Relaxed structures: Pb2AlTaO6

In Pb2AlTaO6, one Al atom in 4 was replaced by Sc, Ti or Zn. All runs used one cell of 40 atoms, in which the atoms and the lattice relaxed.

Pb2AlTaO6 (Fm-3m), relaxed in HSEsol:
{"group": "Fm-3m", "cell": {"a": 7.78}, "sites": [["Al", "4a", 0, 0, 0], ["O", "24e", 0, 0, 0.2461], ["Pb", "8c", 0.25, 0.25, 0.25], ["Ta", "4b", 0, 0, 0.5]]}

Sc substituting for Al in Pb2AlTaO6 (Fm-3m), 1 in 4, relaxed in PBEsol:
40
Lattice="-7.9158 -0.0013 -0.0003 0.0003 0.0009 7.8922 0.0013 7.9151 0.0009" pbc="T T T"
O -2.016 3.892 0.045
O -5.923 4.041 0.014
O -3.916 5.907 0.005
Ta -3.941 7.872 0.064
O -5.894 7.895 0.192
O -7.853 2.036 0.274
Pb -5.866 2.017 1.877
O -4.006 3.966 1.95
Pb -5.94 5.748 1.921
O -3.786 0.035 2.013
Pb -1.877 1.962 1.971
O 0.002 4.16 2.018
Pb -1.879 5.808 1.977
O -0.293 7.781 2.027
O -5.905 0.017 3.783
O -0.05 2.016 3.768
Ta -7.838 0.005 3.929
Al -7.898 3.942 3.934
Ta -3.951 3.946 3.936
O -1.965 3.996 3.93
Al -3.944 7.9 3.93
O -3.964 1.962 3.988
O -5.964 3.99 3.953
O -3.976 5.964 3.976
O -0.017 5.927 4.109
O -2.026 0.003 4.172
Pb -1.986 1.855 5.814
Pb -1.981 5.964 5.779
O -7.787 0.227 5.866
Pb -5.76 1.926 5.922
O -0.02 3.819 5.871
O -3.988 3.993 5.944
Pb -5.802 5.875 5.872
O -4.166 7.914 5.891
O -2.036 0.136 7.659
Ta -0.037 3.947 7.796
O -0.092 5.894 7.788
O -4.075 2.017 7.874
Al -3.936 3.942 7.877
Sc -7.907 7.909 7.883

Ti substituting for Al in Pb2AlTaO6 (Fm-3m), 1 in 4, spin-polarized, relaxed in PBEsol:
{"group": "Pm-3m", "cell": {"a": 7.867}, "sites": [["Al", "3c", 0, 0.5, 0.5], ["O", "6e", 0, 0, 0.2494], ["O", "6f", 0.2468, 0.5, 0.5], ["O", "12h", 0, 0.2546, 0.5], ["Pb", "8g", 0.2522, 0.2522, 0.2522], ["Ta", "1b", 0.5, 0.5, 0.5], ["Ta", "3d", 0, 0, 0.5], ["Ti", "1a", 0, 0, 0]]}

Ti substituting for Al in Pb2AlTaO6 (Fm-3m), 1 in 4, spin-polarized, relaxed in r2SCAN (doubtful):
{"group": "Pm-3m", "cell": {"a": 7.891}, "sites": [["Al", "3c", 0, 0.5, 0.5], ["O", "6e", 0, 0, 0.2511], ["O", "6f", 0.2471, 0.5, 0.5], ["O", "12h", 0, 0.2547, 0.5], ["Pb", "8g", 0.252, 0.252, 0.252], ["Ta", "1b", 0.5, 0.5, 0.5], ["Ta", "3d", 0, 0, 0.5], ["Ti", "1a", 0, 0, 0]]}

Ti substituting for Al in Pb2AlTaO6 (Fm-3m), 1 in 4, spin-polarized, relaxed in HSEsol (doubtful):
{"group": "Pm-3m", "cell": {"a": 7.82}, "sites": [["Al", "3c", 0, 0.5, 0.5], ["O", "6e", 0, 0, 0.25], ["O", "6f", 0.2471, 0.5, 0.5], ["O", "12h", 0, 0.2546, 0.5], ["Pb", "8g", 0.2522, 0.2522, 0.2522], ["Ta", "1b", 0.5, 0.5, 0.5], ["Ta", "3d", 0, 0, 0.5], ["Ti", "1a", 0, 0, 0]]}

Ti substituting for Al in Pb2AlTaO6 (Fm-3m), 1 in 4, spin-polarized, relaxed in HSE06 (doubtful):
{"group": "Pm-3m", "cell": {"a": 7.879}, "sites": [["Al", "3c", 0, 0.5, 0.5], ["O", "6e", 0, 0, 0.2506], ["O", "6f", 0.2475, 0.5, 0.5], ["O", "12h", 0, 0.2543, 0.5], ["Pb", "8g", 0.2523, 0.2523, 0.2523], ["Ta", "1b", 0.5, 0.5, 0.5], ["Ta", "3d", 0, 0, 0.5], ["Ti", "1a", 0, 0, 0]]}

Zn substituting for Al in Pb2AlTaO6 (Fm-3m), 1 in 4, relaxed in PBEsol:
40
Lattice="-7.866 -0.0083 -0.0081 0.0081 -0.0082 7.8669 0.0083 7.8665 -0.0082" pbc="T T T"
Ta -3.949 0.034 0.04
O -2.003 3.724 0.018
O -3.716 5.864 -0.01
O -5.854 7.581 0.166
O -7.68 2.01 0.281
Pb -1.835 1.921 1.932
O -3.977 3.921 1.923
Pb -1.914 5.846 1.9
O -3.74 0.023 1.997
Pb -5.902 2.002 2.016
O -7.848 4.165 1.984
Pb -5.874 5.832 1.955
O -0.275 7.671 2.006
O -5.871 0.028 3.714
O -0.029 2.003 3.69
Al -3.925 -0.008 3.926
Al -7.855 3.925 3.918
O -5.924 3.883 3.926
Ta -3.9 3.936 3.921
O -1.929 3.96 3.893
O -3.971 5.927 3.9
Ta -7.84 7.811 3.918
O -3.917 1.934 3.963
O -7.827 5.857 4.126
O -1.996 7.854 4.152
O -7.668 0.274 5.837
Pb -1.924 1.898 5.846
Pb -5.839 1.955 5.846
O -0.004 3.71 5.854
O -3.923 3.965 5.918
Pb -2.009 5.942 5.94
O -4.153 7.835 5.85
Pb -5.836 5.93 5.951
O -2.023 0.193 7.595
O -0.254 5.844 7.655
O -4.153 1.993 7.833
Ta 0.007 3.917 7.815
O -5.863 4.136 7.834
Zn -7.846 -0.015 7.852
Al -3.915 3.916 7.855

Zn substituting for Al in Pb2AlTaO6 (Fm-3m), 1 in 4, relaxed in r2SCAN:
40
Lattice="-7.9036 0.0001 -0.004 0.004 -0.0018 7.8942 -0.0001 7.8963 -0.0018" pbc="T T T"
Zn -7.878 0 -0.004
O -2.024 3.843 0.008
Al -3.935 3.934 -0.003
Ta -3.977 0.058 0.103
O -5.888 7.713 0.108
O -7.832 2.037 0.277
O -4.012 3.98 1.933
Pb -1.851 5.823 1.891
O -3.802 0.021 2.02
Pb -1.775 1.943 1.974
O -0.01 4.18 2.003
Pb -5.881 5.783 1.974
O -0.294 7.754 2.027
Pb -5.956 2.039 2.076
O -0.034 2.028 3.699
O -5.916 0.046 3.765
Al -7.892 3.949 3.943
O -5.965 3.924 3.894
Ta -3.907 3.96 3.946
O -1.955 3.976 3.905
O -4.017 5.958 3.943
Ta -7.878 7.817 3.943
Al -3.938 7.889 3.941
O -3.98 1.96 3.964
O -7.895 5.89 4.106
O -2.027 0.021 4.16
O -7.778 0.298 5.849
O -4.178 0.008 5.863
Pb -1.915 1.822 5.882
Pb -5.807 1.903 5.874
O -0.01 3.766 5.862
O -3.99 3.985 5.936
Pb -5.757 5.961 6.004
Pb -2.015 5.986 6.038
O -2.055 0.111 7.609
O -0.221 5.875 7.733
Ta -7.895 3.933 7.788
O -3.837 5.895 7.847
O -4.106 2.017 7.863
O -5.909 4.101 7.884

Zn substituting for Al in Pb2AlTaO6 (Fm-3m), 1 in 4, relaxed in HSE06:
40
Lattice="-7.9654 0.0119 -0.0117 0.0118 -0.0077 7.9004 -0.0118 7.8884 -0.0077" pbc="T T T"
O -5.95 3.907 -0.011
Al -3.977 3.932 0.004
Zn -7.924 7.877 0.008
Ta -4 0.074 0.115
O -0.266 2.059 0.094
O -4.021 4.044 1.929
Pb -1.859 5.727 1.883
O -3.907 0.005 2.017
Pb -1.712 1.948 2.023
O -0.09 4.08 1.957
O -0.262 7.869 2.011
Pb -5.814 5.782 2.116
Pb -5.979 1.964 2.219
O -0.042 2.047 3.727
O -6.01 0.07 3.787
O -6.019 3.959 3.806
O -4.054 1.969 3.893
O -1.998 3.984 3.906
O -4.116 5.959 3.923
Ta -0.059 7.777 3.942
Al -3.935 7.881 3.944
Al -7.941 3.946 3.956
Ta -3.921 3.918 3.964
O -0.017 5.869 4.008
O -2.041 0.034 4.08
O -4.196 0.031 5.829
O -7.888 0.276 5.829
Pb -5.866 1.745 5.945
O -0.021 3.829 5.866
O -4.054 3.999 5.907
Pb -5.701 5.968 5.963
Pb -1.835 1.819 6.056
Pb -1.96 5.849 6.17
O -2.102 7.808 7.613
O -0.08 5.861 7.739
Ta -7.835 3.952 7.806
O -2.079 4.121 7.841
O -4.104 5.918 7.811
O -5.91 0.137 7.881
O -3.906 2.025 7.854
